Relaxed structures: Sn2Ge3Si3

In Sn2Ge3Si3, every Sn atom was replaced by C or Pb. Each began in the structure of Sn2Ge3Si3, and the atoms and the lattice relaxed within its symmetry.

Sn2Ge3Si3 (Cm), relaxed in PW91 (VASP):
{"group": "Cm", "cell": {"a": 13.696, "b": 4.149, "c": 7.233, "beta": 99.8}, "sites": [["Ge", "2a", 0.1819, 0, 0.0545], ["Ge", "2a", 0.2478, 0.5, 0.2303], ["Ge", "2a", 0.4324, 0.5, 0.2849], ["Si", "2a", 0.2611, 0, 0.7764], ["Si", "2a", 0.4366, 0, 0.836], ["Si", "2a", 0.4993, 0.5, 0.9923], ["Sn", "2a", 0.2003, 0.5, 0.5731], ["Sn", "2a", 0.4906, 0, 0.5025]]}

C2Ge3Si3 (Cm), relaxed in PBEsol (GPAW):
{"group": "Cm", "cell": {"a": 11.529, "b": 3.452, "c": 6.381, "beta": 99.06}, "sites": [["C", "2a", 0.0279, 0.5, 0.5199], ["C", "2a", 0.1634, 0.5, 0.5683], ["Ge", "2a", 0.1933, 0, 0.0499], ["Ge", "2a", 0.2473, 0.5, 0.3097], ["Ge", "2a", 0.4604, 0.5, 0.3628], ["Si", "2a", 0.2329, 0, 0.6932], ["Si", "2a", 0.4395, 0, 0.7544], ["Si", "2a", 0.4853, 0.5, 0.9917]]}

Pb2Ge3Si3 (Cm), relaxed in PW91 (VASP):
{"group": "Cm", "cell": {"a": 13.873, "b": 4.194, "c": 7.436, "beta": 99.4}, "sites": [["Ge", "2a", 0.181, 0, 0.0533], ["Ge", "2a", 0.2478, 0.5, 0.2221], ["Ge", "2a", 0.4299, 0.5, 0.2736], ["Pb", "2a", 0.2036, 0.5, 0.5721], ["Pb", "2a", 0.487, 0, 0.5038], ["Si", "2a", 0.0001, 0, 0.9922], ["Si", "2a", 0.2641, 0, 0.7875], ["Si", "2a", 0.4364, 0, 0.8455]]}

Pb2Ge3Si3 (Cm), held on the lattice of Sn2Ge3Si3, relaxed in PBEsol (GPAW):
{"group": "Cm", "cell": {"a": 13.514, "b": 4.101, "c": 7.119, "beta": 99.9}, "sites": [["Ge", "2a", 0.1811, 0, 0.0561], ["Ge", "2a", 0.248, 0.5, 0.2227], ["Ge", "2a", 0.4304, 0.5, 0.2765], ["Pb", "2a", 0.2032, 0.5, 0.5718], ["Pb", "2a", 0.4871, 0, 0.503], ["Si", "2a", 0.0008, 0, 0.9915], ["Si", "2a", 0.2625, 0, 0.7845], ["Si", "2a", 0.437, 0, 0.8439]]}
